Relaxed structures: Zr6PtSb2

In Zr6PtSb2, a fraction x of the Sb atoms was replaced by Bi. Every composition used one cell of 9 atoms with 2 of these sites, and the atoms and the lattice relaxed.

Zr6PtSb2 (P-62m), relaxed in LAK (VASP):
{"group": "P-62m", "cell": {"a": 7.941, "c": 3.759}, "sites": [["Pt", "1a", 0, 0, 0], ["Sb", "2d", "1/3", "2/3", 0.5], ["Zr", "3f", 0, 0.5949, 0], ["Zr", "3g", 0, 0.2491, 0.5]]}

Zr6PtSb2 (P-62m), relaxed in OFR2 (VASP):
{"group": "P-62m", "cell": {"a": 7.804, "c": 3.683}, "sites": [["Pt", "1a", 0, 0, 0], ["Sb", "2d", "1/3", "2/3", 0.5], ["Zr", "3f", 0, 0.5946, 0], ["Zr", "3g", 0, 0.2512, 0.5]]}

Zr6PtBiSb (P-6), relaxed in PBEsol (our DFT code):
{"group": "P-6", "cell": {"a": 7.836, "c": 3.676}, "sites": [["Bi", "1f", "2/3", "1/3", 0.5], ["Pt", "1a", 0, 0, 0], ["Sb", "1d", "1/3", "2/3", 0.5], ["Zr", "3j", 0.0082, 0.6021, 0], ["Zr", "3k", 0.0025, 0.2514, 0.5]]}

Zr6PtBiSb (P-6), relaxed in LAK (VASP):
{"group": "P-6", "cell": {"a": 8.001, "c": 3.78}, "sites": [["Bi", "1f", "2/3", "1/3", 0.5], ["Pt", "1a", 0, 0, 0], ["Sb", "1d", "1/3", "2/3", 0.5], ["Zr", "3j", 0.0091, 0.6023, 0], ["Zr", "3k", 0.0025, 0.2481, 0.5]]}

Zr6PtBiSb (P-6), relaxed in OFR2 (VASP):
{"group": "P-6", "cell": {"a": 7.856, "c": 3.696}, "sites": [["Bi", "1f", "2/3", "1/3", 0.5], ["Pt", "1a", 0, 0, 0], ["Sb", "1d", "1/3", "2/3", 0.5], ["Zr", "3j", 0.0077, 0.6013, 0], ["Zr", "3k", 0.0023, 0.2505, 0.5]]}

Zr6PtBiSb (P-6), relaxed in HSE06 (our DFT code):
{"group": "P-6", "cell": {"a": 7.875, "c": 3.714}, "sites": [["Bi", "1f", "2/3", "1/3", 0.5], ["Pt", "1a", 0, 0, 0], ["Sb", "1d", "1/3", "2/3", 0.5], ["Zr", "3j", 0.0076, 0.6016, 0], ["Zr", "3k", 0.0023, 0.249, 0.5]]}

Zr6PtBi2 (P-62m), relaxed in PBEsol (our DFT code):
{"group": "P-62m", "cell": {"a": 7.889, "c": 3.692}, "sites": [["Bi", "2d", "1/3", "2/3", 0.5], ["Pt", "1a", 0, 0, 0], ["Zr", "3f", 0, 0.6019, 0], ["Zr", "3g", 0, 0.2479, 0.5]]}

Zr6PtBi2 (P-62m), relaxed in OFR2 (VASP):
{"group": "P-62m", "cell": {"a": 7.906, "c": 3.711}, "sites": [["Bi", "2d", "1/3", "2/3", 0.5], ["Pt", "1a", 0, 0, 0], ["Zr", "3f", 0, 0.6009, 0], ["Zr", "3g", 0, 0.2472, 0.5]]}

Zr6PtBi2 (P-62m), relaxed in HSE06 (our DFT code):
{"group": "P-62m", "cell": {"a": 7.923, "c": 3.732}, "sites": [["Bi", "2d", "1/3", "2/3", 0.5], ["Pt", "1a", 0, 0, 0], ["Zr", "3f", 0, 0.601, 0], ["Zr", "3g", 0, 0.2457, 0.5]]}
